Relaxed structures: In3Al3N4As2

One point defect at a time was put into In3Al3N4As2: N vacancy (next to 3 Al); In vacancy (site 1 of 3). The perfect cell has 36 atoms. Its lattice was held, and the atoms relaxed.

In3Al3N4As2 (Cm), relaxed in r2SCAN:
{"group": "Cm", "cell": {"a": 13.323, "b": 3.588, "c": 8.612, "beta": 106.67}, "sites": [["Al", "2a", 0.1015, 0.5, 0.758], ["Al", "2a", 0.2366, 0, 0.4369], ["Al", "2a", 0.3757, 0.5, 0.7693], ["As", "2a", 0.1107, 0, 0.5909], ["As", "2a", 0.4333, 0, 0.2272], ["In", "2a", 0.0819, 0.5, 0.1092], ["In", "2a", 0.2671, 0, 0.0147], ["In", "2a", 0.4281, 0.5, 0.424], ["N", "2a", 0.1766, 0, 0.2002], ["N", "2a", 0.2533, 0.5, 0.8701], ["N", "2a", 0.3034, 0.5, 0.5307], ["N", "2a", 0.4718, 0, 0.8288]]}

In3Al3N4As2 (Cm), relaxed in PBEsol:
{"group": "Cm", "cell": {"a": 13.349, "b": 3.553, "c": 8.613, "beta": 106.77}, "sites": [["Al", "2a", 0.1003, 0.5, 0.7599], ["Al", "2a", 0.2382, 0, 0.4355], ["Al", "2a", 0.376, 0.5, 0.7705], ["As", "2a", 0.1121, 0, 0.5899], ["As", "2a", 0.4331, 0, 0.2266], ["In", "2a", 0.0817, 0.5, 0.1085], ["In", "2a", 0.2663, 0, 0.0143], ["In", "2a", 0.4289, 0.5, 0.4275], ["N", "2a", 0.1771, 0, 0.1993], ["N", "2a", 0.2529, 0.5, 0.8683], ["N", "2a", 0.3032, 0.5, 0.5307], ["N", "2a", 0.4703, 0, 0.829]]}

In3Al3N4As2 (Cm), relaxed in r2SCAN+D4:
{"group": "Cm", "cell": {"a": 13.29, "b": 3.574, "c": 8.59, "beta": 106.74}, "sites": [["Al", "2a", 0.1013, 0.5, 0.7579], ["Al", "2a", 0.2367, 0, 0.4371], ["Al", "2a", 0.3758, 0.5, 0.7698], ["As", "2a", 0.1107, 0, 0.5907], ["As", "2a", 0.4336, 0, 0.227], ["In", "2a", 0.082, 0.5, 0.1087], ["In", "2a", 0.2671, 0, 0.0147], ["In", "2a", 0.4278, 0.5, 0.4241], ["N", "2a", 0.1768, 0, 0.2003], ["N", "2a", 0.2534, 0.5, 0.8698], ["N", "2a", 0.3032, 0.5, 0.5309], ["N", "2a", 0.4717, 0, 0.829]]}

A neutral N vacancy (next to 3 Al) in In3Al3N4As2 (Cm), 36-atom cell, relaxed in r2SCAN:
35
Lattice="-6.6606 -5.382 0.1101 6.6606 -5.382 -0.1101 -2.334 0 8.29" pbc="T T T"
In 3.958 -7.176 0.07
In 3.882 -3.593 0.259
In -2.778 -5.377 0.369
In 1.095 -1.794 0.716
In 1.309 -8.913 0.811
In 1.309 -5.439 0.811
N 2.109 -3.594 1.599
N 2.306 -7.176 1.655
N -4.552 -5.376 1.71
As -0.969 -8.451 2.097
As -0.969 -5.901 2.097
As -1.043 -1.794 2.129
In 4.74 -5.223 3.416
Al 1.979 -3.56 3.421
Al 2.159 -7.176 3.492
Al -4.681 -5.41 3.531
In -1.921 -3.747 3.526
N -4.332 -7.176 4.148
N 2.692 -5.399 4.089
In -2.158 -7.176 4.18
N -3.969 -3.571 4.199
As 0.004 -3.8 5.211
As -6.657 -5.17 5.321
As 0.16 -7.176 5.355
Al 2.636 -4.834 5.878
N -2.966 -8.717 5.998
N -2.966 -5.635 5.998
Al -4.025 -4.136 5.988
Al -4.007 -7.176 6.093
Al -1.232 -8.889 6.528
Al -1.232 -5.463 6.528
Al -0.277 -1.794 6.551
N 1.951 -5.336 7.44
N -5.253 -7.176 7.453
N -4.71 -3.634 7.55

A neutral N vacancy (next to 3 Al) in In3Al3N4As2 (Cm), 36-atom cell, relaxed in PBEsol:
35
Lattice="-6.6734 -5.329 0.1145 6.6734 -5.329 -0.1145 -2.3439 0 8.2884" pbc="T T T"
In 4.006 -7.105 0.115
In 3.928 -3.553 0.275
In -2.745 -5.329 0.389
In 1.11 -1.776 0.712
In 1.328 -8.831 0.795
In 1.328 -5.38 0.795
N 2.334 -7.105 1.629
N 2.141 -3.551 1.581
N -4.533 -5.331 1.696
As -0.93 -8.381 2.121
As -0.93 -5.829 2.121
As -1.004 -1.776 2.171
In 4.734 -5.157 3.433
Al 1.977 -3.538 3.406
Al 2.144 -7.105 3.461
Al -4.696 -5.344 3.521
In -1.939 -3.725 3.547
N -4.363 -7.105 4.15
N 2.678 -5.349 4.072
In -2.183 -7.105 4.176
N -3.995 -3.533 4.187
As 0.016 -3.782 5.204
As 0.164 -7.105 5.33
As -6.657 -5.1 5.318
Al 2.608 -4.804 5.872
N -2.986 -8.644 5.996
N -2.986 -5.567 5.996
Al -4.066 -4.078 5.986
Al -4.043 -7.105 6.091
Al -1.246 -8.797 6.53
Al -1.246 -5.414 6.53
Al -0.297 -1.776 6.546
N 1.874 -5.292 7.424
N -5.28 -7.105 7.466
N -4.8 -3.59 7.538

A neutral N vacancy (next to 3 Al) in In3Al3N4As2 (Cm), 36-atom cell, relaxed in r2SCAN+D4:
35
Lattice="-6.6439 -5.3614 0.1134 6.6439 -5.3614 -0.1134 -2.3326 0 8.2668" pbc="T T T"
In 3.957 -7.148 0.084
In 3.874 -3.579 0.257
In -2.769 -5.356 0.37
In 1.089 -1.787 0.704
In 1.308 -8.878 0.805
In 1.308 -5.419 0.805
N 2.106 -3.578 1.592
N 2.307 -7.148 1.651
N -4.538 -5.357 1.706
As -0.962 -8.418 2.093
As -0.962 -5.879 2.093
As -1.024 -1.787 2.144
In 4.718 -5.194 3.4
Al 1.964 -3.547 3.409
Al 2.147 -7.148 3.482
Al -4.68 -5.388 3.523
In -1.926 -3.742 3.513
N -4.334 -7.148 4.138
N 2.679 -5.379 4.075
In -2.162 -7.148 4.167
N -3.965 -3.557 4.189
As 0.003 -3.796 5.19
As 0.164 -7.148 5.331
As -6.641 -5.139 5.303
Al 2.631 -4.82 5.861
N -2.961 -8.683 5.977
N -2.961 -5.614 5.977
Al -4.013 -4.116 5.974
Al -4.007 -7.148 6.076
Al -1.233 -8.85 6.516
Al -1.233 -5.447 6.516
Al -0.287 -1.787 6.524
N -5.249 -7.148 7.433
N 1.943 -5.319 7.419
N -4.7 -3.616 7.533

A neutral In vacancy (site 1 of 3) in In3Al3N4As2 (Cm), 36-atom cell, relaxed in r2SCAN:
35
Lattice="-6.6606 -5.382 0.1101 6.6606 -5.382 -0.1101 -2.334 0 8.29" pbc="T T T"
In 3.634 -7.187 0.14
In 3.634 -3.577 0.14
In -3.197 -5.382 0.186
In 0.854 -5.382 0.843
In 0.698 -8.962 0.929
In 0.698 -1.802 0.929
N 1.865 -7.2 1.581
N 1.865 -3.564 1.581
N -4.814 -5.382 1.697
As -1.424 -5.382 1.886
As -1.464 -9.525 2.244
As -1.464 -1.239 2.244
In -1.927 -7.261 3.516
Al 2.253 -7.055 3.538
Al 2.253 -3.708 3.538
In -1.927 -3.503 3.516
Al -4.555 -5.382 3.669
N 2.834 -5.382 4.302
N -3.83 -7.161 4.431
N -3.83 -3.603 4.431
As -6.82 -5.382 4.681
As 0.156 -7.194 4.824
As 0.156 -3.57 4.824
Al -0.432 -8.992 6.222
Al -0.406 -5.382 6.238
Al 3.225 -5.382 6.166
Al -0.432 -1.772 6.222
Al -3.433 -7.16 6.38
Al -3.433 -3.604 6.38
N -2.302 -8.938 6.897
N -2.286 -5.382 6.861
N -2.302 -1.826 6.897
N 1.327 -5.382 7.185
N -5.316 -7.165 7.26
N -5.316 -3.599 7.26

A neutral In vacancy (site 1 of 3) in In3Al3N4As2 (Cm), 36-atom cell, relaxed in PBEsol:
35
Lattice="-6.6734 -5.329 0.1145 6.6734 -5.329 -0.1145 -2.3439 0 8.2884" pbc="T T T"
In 3.648 -7.128 0.141
In 3.648 -3.53 0.141
In -3.245 -5.329 0.183
In 0.868 -5.329 0.85
In 0.665 -8.866 0.936
In 0.665 -1.792 0.936
N 1.88 -7.137 1.569
N 1.88 -3.521 1.569
N -4.846 -5.329 1.694
As -1.432 -5.329 1.841
As -1.49 -9.41 2.284
As -1.49 -1.248 2.284
In -1.921 -7.14 3.535
Al 2.308 -7.003 3.517
Al 2.308 -3.655 3.517
In -1.921 -3.519 3.535
Al -4.57 -5.329 3.665
N 2.862 -5.329 4.299
N -3.84 -7.086 4.431
N -3.84 -3.572 4.431
As -6.882 -5.329 4.613
As 0.19 -7.131 4.813
As 0.19 -3.527 4.813
Al -0.455 -8.915 6.237
Al 3.241 -5.329 6.177
Al -0.455 -1.743 6.237
Al -0.411 -5.329 6.257
Al -3.441 -7.087 6.388
Al -3.441 -3.571 6.388
N -2.327 -8.856 6.902
N -2.299 -5.329 6.862
N -2.327 -1.802 6.902
N -5.337 -7.091 7.241
N 1.338 -5.329 7.181
N -5.337 -3.567 7.241

A neutral In vacancy (site 1 of 3) in In3Al3N4As2 (Cm), 36-atom cell, relaxed in r2SCAN+D4:
35
Lattice="-6.6439 -5.3614 0.1134 6.6439 -5.3614 -0.1134 -2.3326 0 8.2668" pbc="T T T"
In 3.628 -7.162 0.139
In 3.628 -3.561 0.139
In -3.196 -5.361 0.187
In 0.856 -5.361 0.837
In 0.689 -8.925 0.925
In 0.689 -1.797 0.925
N 1.862 -7.175 1.573
N 1.862 -3.548 1.573
N -4.808 -5.361 1.694
As -1.418 -5.361 1.872
As -1.462 -9.486 2.249
As -1.462 -1.237 2.249
In -1.923 -7.224 3.508
Al 2.252 -7.032 3.525
Al 2.252 -3.691 3.525
In -1.923 -3.499 3.508
Al -4.549 -5.361 3.66
N 2.832 -5.361 4.288
N -3.825 -7.131 4.419
N -3.825 -3.591 4.419
As -6.812 -5.361 4.666
As 0.159 -7.166 4.808
As 0.159 -3.557 4.808
Al 3.215 -5.361 6.15
Al -0.438 -8.955 6.203
Al -0.407 -5.361 6.22
Al -0.438 -1.768 6.203
Al -3.429 -7.131 6.365
Al -3.429 -3.592 6.365
N -2.285 -5.361 6.842
N -2.304 -8.903 6.881
N -2.304 -1.819 6.881
N -5.306 -7.136 7.239
N 1.325 -5.361 7.164
N -5.306 -3.587 7.239
